Crystal record: ScTaV4 (F-43m)

The starting structure is that of HfW2 (Fd-3m), with W replaced by V and Hf replaced by equal parts of Sc and Ta in one ordered arrangement.

PBE: plane-wave DFT (GPAW), gave the structure
PET-OMat-S: machine-learned potential, relaxed for itself

Computing times, on virtual CPUs of a shared server
Method | k-points | One run
PBE (GPAW) | 9×9×9 | 1.8 min on 2 CPUs
rSCAN (VASP) | 9×9×9 | not given
PET-OMat-S | n/a | under 1 s on 1 CPU
One run is the wall time to compute the 6-atom cell from scratch, at fixed geometry with those k-points, plus any analysis of its bands, orbitals and charges, which differs between methods.

A machine-learned potential finds that this structure, once disturbed, distorts and gains at least 13 meV per atom. The density of states is a broadened average over interpolated bands, and can be 20% or more from the value at the Fermi level itself.

Property | PBE | PET-OMat-S
Formation energy (eV/atom) | 0.113 | 0.110
Volume per atom (Å³) | 15.87 | 15.79
Density of states at E_F (states/eV per atom) | 2.32 | n/a

It has no band gap in PBE, and the states at the Fermi level are mainly V d.

At 0 K, PET-OMat-S finds it unstable against strain. In PBE it is unstable against its elements.

The crystal is cubic (F-43m). Its primitive cell in POSCAR format:
ScTaV4
1.0
0 3.6246 3.6246
3.6246 0 3.6246
3.6246 3.6246 0
Sc V Ta
1 4 1
Direct
0 0 0
0.3753 0.874 0.3753
0.3753 0.3753 0.874
0.874 0.3753 0.3753
0.3753 0.3753 0.3753
0.75 0.75 0.75